Relaxed structures: Ga4As3P

In Ga4As3P, one P atom in 4 was replaced by S, Sb or Te. All runs used one cell of 32 atoms, in which the atoms and the lattice relaxed.

S substituting for P in Ga4As3P (P-43m), 1 in 4, relaxed in PBEsol (VASP):
{"group": "I-43m", "cell": {"a": 11.251}, "sites": [["As", "24g", 0.0014, 0.2503, 0.7497], ["Ga", "8c", 0.1268, 0.1268, 0.1268], ["Ga", "24g", 0.1218, 0.3776, 0.3776], ["P", "6b", 0, 0, 0.5], ["S", "2a", 0, 0, 0]]}

Sb substituting for P in Ga4As3P (P-43m), 1 in 4, relaxed in PBEsol (VASP):
{"group": "I-43m", "cell": {"a": 11.289}, "sites": [["As", "24g", 0.0001, 0.2529, 0.7471], ["Ga", "8c", 0.1328, 0.1328, 0.1328], ["Ga", "24g", 0.1211, 0.1211, 0.6223], ["P", "6b", 0, 0, 0.5], ["Sb", "2a", 0, 0, 0]]}

Te substituting for P in Ga4As3P (P-43m), 1 in 4, relaxed in PBEsol (VASP):
{"group": "I-43m", "cell": {"a": 11.321}, "sites": [["As", "24g", 0.0016, 0.2532, 0.7468], ["Ga", "8c", 0.1376, 0.1376, 0.1376], ["Ga", "24g", 0.1209, 0.1209, 0.6217], ["P", "6b", 0, 0, 0.5], ["Te", "2a", 0, 0, 0]]}
